Relaxed structures: In3Te

Films of In3Te with (11-20) faces were cut to different thicknesses. Each has the bulk's composition, and bare surfaces. The in-plane lattice was held at the bulk's, and all atoms relaxed.

In3Te (R-3m), relaxed in r2SCAN+SOC:
{"group": "R-3m", "cell": {"a": 4.179, "c": 23.381}, "sites": [["In", "3a", 0, 0, 0], ["In", "6c", 0, 0, 0.2493], ["Te", "3b", 0, 0, 0.5]]}

The (11-20) surface of In3Te (R-3m), 4.1 Å film, relaxed in r2SCAN:
8
Lattice="8.1635 -0.0093 0 -2.1338 6.9209 0 0 0 15.0614" pbc="T T F"
Te 4.082 -0.005 6.143
In -1.067 3.46 6.136
In 1.572 1.696 7.07
In 4.458 5.216 7.07
In 5.525 1.755 7.992
In 0.505 5.156 7.992
In 0 0 8.926
Te 3.015 3.456 8.918

The (11-20) surface of In3Te (R-3m), 4.1 Å film, relaxed in PBEsol:
8
Lattice="8.1356 0.0266 0 -2.0961 6.7988 0 0 0 15.0614" pbc="T T F"
Te 4.068 0.013 6.126
In -1.048 3.399 6.148
In 1.586 1.673 7.066
In 4.453 5.153 7.066
In 5.501 1.753 7.995
In 0.538 5.072 7.995
In 0 0 8.914
Te 3.02 3.413 8.936

The (11-20) surface of In3Te (R-3m), 6.2 Å film, relaxed in r2SCAN:
12
Lattice="8.1635 -0.0093 0 -2.1338 6.9209 0 0 0 17.1227" pbc="T T F"
Te 4.082 -0.005 6.272
In 1.532 1.676 6.627
In 4.498 5.235 6.627
In -1.067 3.46 6.88
In 0 0 8.561
In 5.394 1.381 8.561
Te 3.015 3.456 8.561
In 0.635 5.531 8.561
In -1.067 3.46 10.243
In 1.532 1.676 10.495
In 4.498 5.235 10.495
Te 4.082 -0.005 10.851

The (11-20) surface of In3Te (R-3m), 6.2 Å film, relaxed in PBEsol:
12
Lattice="8.1356 0.0266 0 -2.0961 6.7988 0 0 0 17.1227" pbc="T T F"
Te 4.068 0.013 6.265
In 1.535 1.659 6.645
In 4.504 5.166 6.645
In -1.048 3.399 6.924
In 0 0 8.561
In 5.367 1.366 8.561
Te 3.02 3.413 8.561
In 0.673 5.459 8.561
In -1.048 3.399 10.199
In 1.535 1.659 10.477
In 4.504 5.166 10.477
Te 4.068 0.013 10.858

The (11-20) surface of In3Te (R-3m), 8.2 Å film, relaxed in r2SCAN:
16
Lattice="8.1635 -0.0093 0 -2.1338 6.9209 0 0 0 19.1841" pbc="T T F"
Te 4.082 -0.005 6.178
In -1.067 3.46 6.662
In 1.435 1.534 6.798
In 4.595 5.378 6.798
In 5.478 1.495 8.302
In 0.552 5.416 8.302
Te 3.015 3.456 8.571
In 0 0 9.043
In -1.067 3.46 10.142
Te 4.082 -0.005 10.613
In 1.619 1.956 10.882
In 4.411 4.956 10.882
In 5.662 1.917 12.386
In 0.368 4.994 12.386
In 0 0 12.522
Te 3.015 3.456 13.006

The (11-20) surface of In3Te (R-3m), 8.2 Å film, relaxed in PBEsol:
16
Lattice="8.1356 0.0266 0 -2.0961 6.7988 0 0 0 19.1841" pbc="T T F"
Te 4.068 0.013 6.186
In -1.048 3.399 6.705
In 1.4 1.478 6.846
In 4.639 5.347 6.846
In 5.44 1.477 8.315
In 0.6 5.349 8.315
Te 3.02 3.413 8.568
In 0 0 9.125
In -1.048 3.399 10.06
Te 4.068 0.013 10.617
In 1.648 1.949 10.869
In 4.392 4.876 10.869
In 5.687 1.948 12.338
In 0.352 4.877 12.338
In 0 0 12.479
Te 3.02 3.413 12.998

The (11-20) surface of In3Te (R-3m), 8.2 Å film, relaxed in r2SCAN+SOC:
16
Lattice="8.1588 -0.0091 0 -2.1324 6.9163 0 0 0 19.1841" pbc="T T F"
Te 4.079 -0.005 6.178
In -1.066 3.458 6.665
In 1.43 1.534 6.797
In 4.596 5.373 6.797
In 5.478 1.494 8.302
In 0.549 5.413 8.302
Te 3.013 3.454 8.569
In 0 0 9.04
In -1.066 3.458 10.144
Te 4.079 -0.005 10.615
In 1.615 1.955 10.882
In 4.412 4.952 10.882
In 5.662 1.915 12.387
In 0.364 4.992 12.387
In 0 0 12.519
Te 3.013 3.454 13.006
